Relaxed structures: LiNbRuSi

In LiNbRuSi, every Si atom was replaced by Ge or Pb. Each began in the structure of LiNbRuSi, and the atoms and the lattice relaxed within its symmetry.

LiNbRuSi (F-43m), relaxed in GAM (VASP):
{"group": "F-43m", "cell": {"a": 5.956}, "sites": [["Li", "4a", 0, 0, 0], ["Nb", "4c", 0.25, 0.25, 0.25], ["Ru", "4b", 0, 0, 0.5], ["Si", "4d", 0.25, 0.25, 0.75]]}

LiNbRuSi (F-43m), relaxed in r2SCANh (VASP):
{"group": "F-43m", "cell": {"a": 5.999}, "sites": [["Li", "4a", 0, 0, 0], ["Nb", "4c", 0.25, 0.25, 0.25], ["Ru", "4b", 0, 0, 0.5], ["Si", "4d", 0.25, 0.25, 0.75]]}

LiNbRuGe (F-43m), relaxed in GAM (VASP):
{"group": "F-43m", "cell": {"a": 6.084}, "sites": [["Ge", "4d", 0.25, 0.25, 0.75], ["Li", "4a", 0, 0, 0], ["Nb", "4c", 0.25, 0.25, 0.25], ["Ru", "4b", 0, 0, 0.5]]}

LiNbRuGe (F-43m), relaxed in LDA (GPAW):
{"group": "F-43m", "cell": {"a": 6.004}, "sites": [["Ge", "4d", 0.25, 0.25, 0.75], ["Li", "4a", 0, 0, 0], ["Nb", "4c", 0.25, 0.25, 0.25], ["Ru", "4b", 0, 0, 0.5]]}

LiNbRuGe (F-43m), relaxed in r2SCAN (GPAW):
{"group": "F-43m", "cell": {"a": 6.087}, "sites": [["Ge", "4d", 0.25, 0.25, 0.75], ["Li", "4a", 0, 0, 0], ["Nb", "4c", 0.25, 0.25, 0.25], ["Ru", "4b", 0, 0, 0.5]]}

LiNbRuGe (F-43m), relaxed in r2SCANh (VASP):
{"group": "F-43m", "cell": {"a": 6.067}, "sites": [["Ge", "4d", 0.25, 0.25, 0.75], ["Li", "4a", 0, 0, 0], ["Nb", "4c", 0.25, 0.25, 0.25], ["Ru", "4b", 0, 0, 0.5]]}

LiNbRuGe (F-43m), relaxed in HSE06 (VASP):
{"group": "F-43m", "cell": {"a": 6.054}, "sites": [["Ge", "4d", 0.25, 0.25, 0.75], ["Li", "4a", 0, 0, 0], ["Nb", "4c", 0.25, 0.25, 0.25], ["Ru", "4b", 0, 0, 0.5]]}

LiNbRuPb (F-43m), relaxed in GAM (VASP):
{"group": "F-43m", "cell": {"a": 6.443}, "sites": [["Li", "4a", 0, 0, 0], ["Nb", "4c", 0.25, 0.25, 0.25], ["Pb", "4d", 0.25, 0.25, 0.75], ["Ru", "4b", 0, 0, 0.5]]}

LiNbRuPb (F-43m), relaxed in LDA (GPAW):
{"group": "F-43m", "cell": {"a": 6.295}, "sites": [["Li", "4a", 0, 0, 0], ["Nb", "4c", 0.25, 0.25, 0.25], ["Pb", "4d", 0.25, 0.25, 0.75], ["Ru", "4b", 0, 0, 0.5]]}

LiNbRuPb (F-43m), relaxed in r2SCAN (GPAW):
{"group": "F-43m", "cell": {"a": 6.392}, "sites": [["Li", "4a", 0, 0, 0], ["Nb", "4c", 0.25, 0.25, 0.25], ["Pb", "4d", 0.25, 0.25, 0.75], ["Ru", "4b", 0, 0, 0.5]]}

LiNbRuPb (F-43m), relaxed in r2SCANh (VASP):
{"group": "F-43m", "cell": {"a": 6.369}, "sites": [["Li", "4a", 0, 0, 0], ["Nb", "4c", 0.25, 0.25, 0.25], ["Pb", "4d", 0.25, 0.25, 0.75], ["Ru", "4b", 0, 0, 0.5]]}

LiNbRuGe (F-43m), held on the lattice of LiNbRuSi, relaxed in PBEsol (VASP):
{"group": "F-43m", "cell": {"a": 5.985}, "sites": [["Ge", "4d", 0.25, 0.25, 0.75], ["Li", "4a", 0, 0, 0], ["Nb", "4c", 0.25, 0.25, 0.25], ["Ru", "4b", 0, 0, 0.5]]}

LiNbRuGe (F-43m), held on the lattice of LiNbRuSi, relaxed in GAM (VASP):
{"group": "F-43m", "cell": {"a": 5.956}, "sites": [["Ge", "4d", 0.25, 0.25, 0.75], ["Li", "4a", 0, 0, 0], ["Nb", "4c", 0.25, 0.25, 0.25], ["Ru", "4b", 0, 0, 0.5]]}

LiNbRuGe (F-43m), held on the lattice of LiNbRuSi, relaxed in LDA (GPAW):
{"group": "F-43m", "cell": {"a": 5.945}, "sites": [["Ge", "4d", 0.25, 0.25, 0.75], ["Li", "4a", 0, 0, 0], ["Nb", "4c", 0.25, 0.25, 0.25], ["Ru", "4b", 0, 0, 0.5]]}

LiNbRuGe (F-43m), held on the lattice of LiNbRuSi, relaxed in r2SCAN (GPAW):
{"group": "F-43m", "cell": {"a": 6.022}, "sites": [["Ge", "4d", 0.25, 0.25, 0.75], ["Li", "4a", 0, 0, 0], ["Nb", "4c", 0.25, 0.25, 0.25], ["Ru", "4b", 0, 0, 0.5]]}

LiNbRuGe (F-43m), held on the lattice of LiNbRuSi, relaxed in r2SCANh (VASP):
{"group": "F-43m", "cell": {"a": 5.999}, "sites": [["Ge", "4d", 0.25, 0.25, 0.75], ["Li", "4a", 0, 0, 0], ["Nb", "4c", 0.25, 0.25, 0.25], ["Ru", "4b", 0, 0, 0.5]]}

LiNbRuGe (F-43m), held on the lattice of LiNbRuSi, relaxed in HSE06 (VASP):
{"group": "F-43m", "cell": {"a": 5.982}, "sites": [["Ge", "4d", 0.25, 0.25, 0.75], ["Li", "4a", 0, 0, 0], ["Nb", "4c", 0.25, 0.25, 0.25], ["Ru", "4b", 0, 0, 0.5]]}
